Relaxed structures from a DFT study of interstitial H in AlSb (F-43m)

They can include metastable forms, forms that only their symmetry keeps from distorting, and reference structures, such as a clean host or a free molecule. Many lattices were held, and may come from another functional.

A supercell with the defect (32 Al, 1 H and 32 Sb atoms, charge -1), relaxed in r2SCAN:
65
Lattice="0 12.3673 0 -12.3673 0 0 0 0 12.3673" pbc="T T T"
Al -6.184 0.027 0.004
Al -3.108 3.107 0.012
Al -6.255 6.106 0.043
Al -0.049 6.296 0.048
Al -0.051 12.323 0.049
Sb -7.877 4.462 1.396
Sb -4.677 7.699 1.534
Sb -7.731 10.844 1.548
Sb -10.885 1.522 1.576
Sb -4.644 1.56 1.568
Sb -1.55 4.66 1.554
Sb -10.799 7.756 1.582
Sb -1.579 10.756 1.579
Al -6.229 3.147 3.043
Al -9.231 6.104 3.017
Al -9.273 0.031 3.093
Al -0.01 3.108 3.114
Al -3.106 6.196 3.106
Al -12.362 9.263 3.137
Al -6.191 9.27 3.083
Al -3.094 12.363 3.097
Sb -7.708 1.564 4.631
Sb -1.568 1.561 4.648
Sb -4.637 4.625 4.636
Sb -10.82 4.663 4.64
Sb -7.739 7.696 4.595
Sb -4.636 10.806 4.638
Sb -10.821 10.854 4.639
Sb -1.534 7.7 4.675
Al -9.276 9.261 6.133
Al -0.004 0.027 6.186
Al -9.262 3.111 6.167
Al -3.047 3.147 6.229
Al -6.169 6.193 6.168
Al -3.079 9.271 6.193
Al -6.18 12.362 6.177
Al -0.045 6.107 6.255
Sb -10.758 1.521 7.699
Sb -4.631 1.558 7.705
Sb -7.722 4.663 7.729
Sb -4.595 7.696 7.738
Sb -10.841 7.757 7.689
Sb -7.696 10.754 7.695
Sb -1.539 10.839 7.737
Sb -1.398 4.462 7.876
Al -3.019 6.104 9.23
Al -9.227 6.299 9.228
Al -9.224 12.321 9.223
Al -3.091 0.027 9.27
Al -6.161 3.107 9.265
Al -12.355 9.291 9.285
Al -6.133 9.262 9.275
Al -11.968 2.842 9.671
Sb -7.699 1.519 10.758
H -10.822 1.982 10.82
Sb -4.635 4.662 10.824
Sb -10.821 4.931 10.822
Sb -7.688 7.76 10.842
Sb -1.584 7.756 10.799
Sb -10.819 10.853 10.824
Sb -4.637 10.853 10.821
Sb -1.576 1.521 10.88
Al -9.674 2.839 11.966
Al -9.279 9.295 12.362
Al -3.138 9.261 12.363

A supercell with the defect (108 Al, 1 H and 108 Sb atoms, charge -1), relaxed in r2SCAN:
217
Lattice="0 18.5509 0 -18.5509 0 0 0 0 18.5509" pbc="T T T"
Al -12.365 0.022 -0.001
Al -6.186 0.01 0.006
Al -3.104 3.106 0.014
Al -12.442 6.118 0.044
Al -0.044 6.305 0.044
Al -15.459 9.294 -0.001
Al -9.296 9.253 -0.001
Al -12.366 12.382 0.001
Al -6.21 12.363 0.002
Al -0.004 12.384 0.004
Al -3.117 15.445 0.006
Al -0.045 18.516 0.045
Sb -14.071 4.476 1.389
Sb -7.731 4.635 1.544
Sb -1.544 4.661 1.544
Sb -10.851 7.7 1.533
Sb -4.644 7.739 1.544
Sb -13.91 10.837 1.55
Sb -7.749 10.803 1.545
Sb -1.547 10.826 1.547
Sb -17.004 13.93 1.549
Sb -10.823 13.93 1.547
Sb -13.919 17.026 1.541
Sb -7.731 17.007 1.548
Sb -17.063 1.52 1.577
Sb -4.643 1.549 1.563
Sb -10.831 1.565 1.556
Sb -16.988 7.768 1.585
Sb -4.657 13.893 1.552
Sb -1.576 16.953 1.576
Al -12.433 3.147 3.026
Al -15.415 6.118 3.016
Al -15.459 0.022 3.094
Al -9.285 0.006 3.086
Al -6.193 3.09 3.101
Al -0.014 3.106 3.104
Al -9.291 6.176 3.085
Al -3.094 6.195 3.094
Al -18.545 9.301 3.112
Al -12.376 9.259 3.083
Al -6.196 9.267 3.095
Al -15.458 12.382 3.093
Al -9.288 12.359 3.086
Al -3.098 12.358 3.098
Al -6.194 15.45 3.095
Al -0.006 15.445 3.117
Al -12.374 15.478 3.085
Al -3.101 18.538 3.101
Sb -7.734 1.534 4.643
Sb -1.563 1.549 4.643
Sb -13.904 1.565 4.628
Sb -10.843 4.624 4.616
Sb -4.639 4.639 4.639
Sb -16.997 4.652 4.624
Sb -13.927 7.7 4.608
Sb -7.737 7.711 4.636
Sb -1.544 7.739 4.644
Sb -10.83 10.806 4.63
Sb -4.643 10.804 4.643
Sb -13.912 13.93 4.637
Sb -7.736 13.894 4.637
Sb -17.01 17.021 4.636
Sb -10.821 17.006 4.638
Sb -4.648 16.989 4.648
Sb -17 10.843 4.654
Sb -1.552 13.893 4.657
Al -12.373 0.006 6.174
Al -0.006 0.01 6.186
Al -15.464 3.095 6.173
Al -9.289 3.088 6.17
Al -3.101 3.09 6.193
Al -18.548 6.18 6.179
Al -12.374 6.176 6.168
Al -6.188 6.173 6.188
Al -15.46 9.253 6.163
Al -9.281 9.261 6.178
Al -3.095 9.267 6.196
Al -12.373 12.359 6.17
Al -6.186 12.352 6.186
Al -0.002 12.363 6.21
Al -9.281 15.445 6.178
Al -3.095 15.45 6.194
Al -15.464 15.474 6.179
Al -6.19 18.539 6.19
Sb -10.816 1.534 7.725
Sb -4.643 1.534 7.734
Sb -17.005 1.553 7.73
Sb -13.915 4.635 7.729
Sb -7.73 4.617 7.73
Sb -1.544 4.635 7.731
Sb -17.005 7.726 7.73
Sb -10.823 7.711 7.723
Sb -4.636 7.711 7.737
Sb -13.915 10.803 7.71
Sb -7.73 10.799 7.73
Sb -1.545 10.803 7.749
Sb -17.005 13.93 7.73
Sb -10.822 13.894 7.724
Sb -4.637 13.894 7.736
Sb -13.911 17.007 7.729
Sb -7.73 16.982 7.73
Sb -1.548 17.007 7.731
Al -15.457 12.363 9.249
Al -15.453 0.01 9.273
Al -3.086 0.006 9.284
Al -18.546 3.095 9.286
Al -12.357 3.09 9.266
Al -6.17 3.088 9.289
Al -15.462 6.18 9.279
Al -9.271 6.173 9.271
Al -3.085 6.176 9.291
Al -12.364 9.267 9.263
Al -6.178 9.261 9.281
Al 0.001 9.253 9.296
Al -9.272 12.352 9.272
Al -3.086 12.359 9.288
Al -12.364 15.45 9.265
Al -6.178 15.445 9.28
Al -18.546 15.474 9.28
Al -9.269 18.539 9.269
Sb -13.896 1.549 10.817
Sb -7.725 1.534 10.816
Sb -1.556 1.565 10.832
Sb -10.821 4.639 10.821
Sb -4.616 4.624 10.843
Sb -17.013 4.652 10.835
Sb -13.915 7.739 10.816
Sb -7.722 7.711 10.823
Sb -17.011 10.843 10.806
Sb -10.817 10.804 10.817
Sb -4.63 10.806 10.83
Sb -13.908 13.893 10.803
Sb -7.724 13.894 10.822
Sb -1.547 13.93 10.823
Sb -17.001 17.021 10.823
Sb -10.812 16.989 10.812
Sb -4.638 17.006 10.821
Sb -1.532 7.7 10.851
Al -15.465 9.301 12.346
Al -15.453 15.445 12.342
Al -6.174 0.006 12.373
Al 0.001 0.022 12.365
Al -15.445 3.106 12.355
Al -9.266 3.09 12.357
Al -3.026 3.147 12.433
Al -0.044 6.118 12.442
Al -12.365 6.195 12.365
Al -6.168 6.176 12.374
Al -9.263 9.267 12.364
Al -3.083 9.259 12.376
Al -12.361 12.358 12.361
Al -6.17 12.359 12.373
Al -0.001 12.382 12.366
Al -9.265 15.45 12.364
Al -3.085 15.478 12.374
Al -12.358 18.538 12.358
Sb -16.948 1.52 13.882
Sb -10.817 1.549 13.896
Sb -4.628 1.565 13.904
Sb -7.729 4.635 13.915
Sb -13.915 4.661 13.915
Sb -10.816 7.739 13.915
Sb -4.608 7.7 13.927
Sb -17.022 7.768 13.874
Sb -13.913 10.826 13.913
Sb -7.71 10.803 13.915
Sb -1.55 10.837 13.91
Sb -17.006 13.93 13.91
Sb -10.802 13.893 13.908
Sb -4.637 13.93 13.912
Sb -13.883 16.953 13.883
Sb -7.729 17.007 13.911
Sb -1.54 17.026 13.919
Sb -1.389 4.476 14.071
Al -12.355 3.106 15.445
Al -3.016 6.118 15.415
Al -15.415 6.305 15.415
Al -15.413 18.516 15.413
Al -9.273 0.01 15.453
Al -3.094 0.022 15.459
Al -6.173 3.095 15.464
Al -9.279 6.18 15.462
Al -12.347 9.301 15.465
Al -6.163 9.253 15.46
Al 0.001 9.294 15.459
Al -15.455 12.384 15.455
Al -9.249 12.363 15.457
Al -3.093 12.382 15.458
Al -12.342 15.445 15.453
Al -18.543 15.481 15.467
Al -6.179 15.474 15.464
Al -18.153 2.846 15.856
Sb -13.882 1.52 16.948
Sb -7.73 1.553 17.005
H -17.005 1.986 17.005
Sb -10.835 4.652 17.013
Sb -4.624 4.652 16.997
Sb -17.005 4.934 17.005
Sb -7.73 7.726 17.005
Sb -13.874 7.768 17.022
Sb -1.585 7.768 16.988
Sb -17.005 10.844 17.005
Sb -10.806 10.843 17.011
Sb -4.654 10.843 17
Sb -13.91 13.93 17.006
Sb -7.73 13.93 17.005
Sb -1.549 13.93 17.004
Sb -17.005 17.037 17.005
Sb -10.823 17.021 17.001
Sb -4.636 17.021 17.01
Sb -1.577 1.52 17.063
Al -15.856 2.846 18.153
Al -9.286 3.095 18.546
Al -6.179 6.18 18.548
Al -3.112 9.301 18.545
Al -15.467 15.481 18.543
Al -9.28 15.474 18.546

A supercell with the defect (32 Al, 1 H and 32 Sb atoms, charge -1), relaxed in HSE06 with r2SCAN's correction to the forces for the k-mesh:
65
Lattice="0 12.3073 0 -12.3073 0 0 0 0 12.3073" pbc="T T T"
Al -6.153 0.025 0.006
Al -3.098 3.093 0.011
Al -6.224 6.079 0.043
Al -0.046 6.262 0.046
Al -0.044 12.272 0.044
Sb -7.837 4.446 1.394
Sb -1.543 4.635 1.543
Sb -4.653 7.661 1.528
Sb -7.695 10.783 1.535
Sb -10.829 1.514 1.572
Sb -4.623 1.553 1.561
Sb -10.75 7.719 1.576
Sb -1.568 10.71 1.568
Al -6.198 3.133 3.032
Al -9.187 6.079 3.006
Al -9.224 0.025 3.077
Al -0.011 3.093 3.098
Al -3.089 6.165 3.089
Al -12.306 9.219 3.121
Al -6.16 9.225 3.07
Al -3.079 12.304 3.079
Sb -7.67 1.553 4.608
Sb -1.561 1.553 4.623
Sb -10.769 4.639 4.615
Sb -4.615 4.607 4.615
Sb -7.702 7.661 4.578
Sb -10.769 10.798 4.615
Sb -4.615 10.759 4.615
Sb -1.528 7.661 4.653
Al -9.219 3.093 6.132
Al -6.141 6.165 6.141
Al -9.231 9.219 6.109
Al -0.006 0.025 6.153
Al -3.032 3.133 6.198
Al -0.043 6.079 6.224
Al -3.07 9.225 6.16
Al -6.151 12.304 6.151
Sb -10.71 1.514 7.659
Sb -4.608 1.553 7.67
Sb -7.687 4.635 7.687
Sb -10.788 7.719 7.655
Sb -4.578 7.661 7.702
Sb -7.663 10.71 7.663
Sb -1.535 10.783 7.695
Sb -1.394 4.446 7.837
Al -3.077 0.025 9.224
Al -6.132 3.093 9.219
Al -3.006 6.079 9.187
Al -9.184 6.262 9.184
Al -12.298 9.247 9.239
Al -6.109 9.219 9.231
Al -9.186 12.272 9.186
Al -11.921 2.827 9.616
Sb -7.659 1.514 10.71
Sb -1.576 7.719 10.75
Sb -1.572 1.514 10.829
H -10.769 1.949 10.769
Sb -4.615 4.639 10.769
Sb -10.769 4.894 10.769
Sb -7.655 7.719 10.788
Sb -10.769 10.801 10.769
Sb -4.615 10.798 10.769
Al -9.616 2.827 11.921
Al -9.239 9.247 12.298
Al -3.121 9.219 12.306

A supercell with the defect (32 Al, 1 H and 32 Sb atoms, charge -1), relaxed in PBEsol with r2SCAN's correction to the forces for the k-mesh:
65
Lattice="0 12.3379 0 -12.3379 0 0 0 0 12.3379" pbc="T T T"
Al -6.166 0.031 0.006
Al -3.107 3.107 0.01
Al -0.049 12.304 0.048
Al -6.251 6.083 0.053
Al -0.054 6.285 0.053
Sb -7.879 4.421 1.376
Sb -4.67 7.677 1.531
Sb -7.713 10.82 1.542
Sb -10.857 1.524 1.578
Sb -4.63 1.56 1.566
Sb -1.549 4.649 1.552
Sb -10.769 7.739 1.579
Sb -1.573 10.728 1.572
Al -6.213 3.147 3.034
Al -9.204 6.082 3
Al -9.247 0.033 3.087
Al -0.011 3.106 3.111
Al -3.099 6.185 3.101
Al -12.331 9.24 3.132
Al -6.175 9.252 3.075
Al -3.086 12.332 3.086
Sb -7.684 1.564 4.619
Sb -1.569 1.559 4.636
Sb -4.626 4.617 4.631
Sb -10.797 4.661 4.628
Sb -7.723 7.676 4.577
Sb -10.796 10.832 4.627
Sb -4.629 10.786 4.629
Sb -1.528 7.68 4.67
Al -9.239 3.109 6.144
Al -9.256 9.237 6.115
Al -0.007 0.029 6.169
Al -3.035 3.145 6.219
Al -6.156 6.185 6.154
Al -3.073 9.254 6.177
Al -6.172 12.333 6.167
Al -0.054 6.084 6.251
Sb -10.732 1.522 7.672
Sb -4.618 1.555 7.684
Sb -7.704 4.652 7.709
Sb -10.819 7.736 7.67
Sb -4.579 7.677 7.72
Sb -7.683 10.725 7.681
Sb -1.533 10.812 7.72
Sb -1.376 4.422 7.88
Al -3.084 0.027 9.246
Al -6.139 3.105 9.239
Al -3.002 6.083 9.201
Al -9.201 6.287 9.204
Al -9.206 12.303 9.204
Al -6.116 9.238 9.254
Al -12.321 9.271 9.265
Al -11.94 2.831 9.645
Sb -7.671 1.521 10.73
H -10.791 1.927 10.791
Sb -4.627 4.66 10.796
Sb -10.797 4.92 10.797
Sb -7.669 7.74 10.822
Sb -1.582 7.738 10.769
Sb -10.794 10.837 10.798
Sb -4.627 10.829 10.797
Sb -1.578 1.523 10.853
Al -9.646 2.829 11.939
Al -3.133 9.238 12.333
Al -9.259 9.277 12.328
